Relaxed structures: AgInS2

Films of AgInS2 with (110) faces were cut to different thicknesses. Each has the bulk's composition, and bare surfaces. The in-plane lattice was held at the bulk's, and all atoms relaxed.

The (110) surface of AgInS2 (I-42d), 4.2 Å film, relaxed in r2SCAN (VASP):
8
Lattice="7.0332 0.0283 0 -2.1247 6.7047 0 0 0 15.1729" pbc="T T F"
S 2.714 5.582 6.073
S 0.192 2.468 6.688
In 6.573 0.189 7.109
Ag 2.628 3.558 7.407
Ag 3.69 0.206 7.765
In 5.511 3.541 8.064
S -0.871 5.821 8.485
S 3.776 2.229 9.1

The (110) surface of AgInS2 (I-42d), 6.3 Å film, relaxed in r2SCAN (VASP):
12
Lattice="7.0332 0.0283 0 -2.1247 6.7047 0 0 0 17.268" pbc="T T F"
S 2.581 5.908 6.225
S 0.066 2.483 6.584
In 6.722 0.146 7.045
Ag 2.292 3.635 7.092
S -0.755 5.809 8.522
In -1.05 3.343 8.634
Ag 1.965 6.301 8.634
S 3.726 2.336 8.746
Ag 6.728 0.1 10.176
In 2.247 3.627 10.223
S 0.111 2.544 10.684
S 2.527 5.835 11.043

The (110) surface of AgInS2 (I-42d), 8.4 Å film, relaxed in r2SCAN (VASP):
16
Lattice="7.0332 0.0283 0 -2.1247 6.7047 0 0 0 19.363" pbc="T T F"
S 2.64 5.859 6.104
S 0.059 2.461 6.6
In 6.663 0.136 7.116
Ag 2.247 3.663 7.092
Ag 1.653 6.53 8.302
In -1.026 3.344 8.628
S 3.701 2.447 8.738
S -0.88 5.831 8.691
S 0.184 2.433 10.625
In 2.49 3.358 10.735
S 2.637 5.845 10.672
Ag -1.864 6.516 11.061
In 3.146 0.121 12.247
Ag 5.763 3.677 12.271
S 3.576 2.475 12.763
S -0.877 5.845 13.259
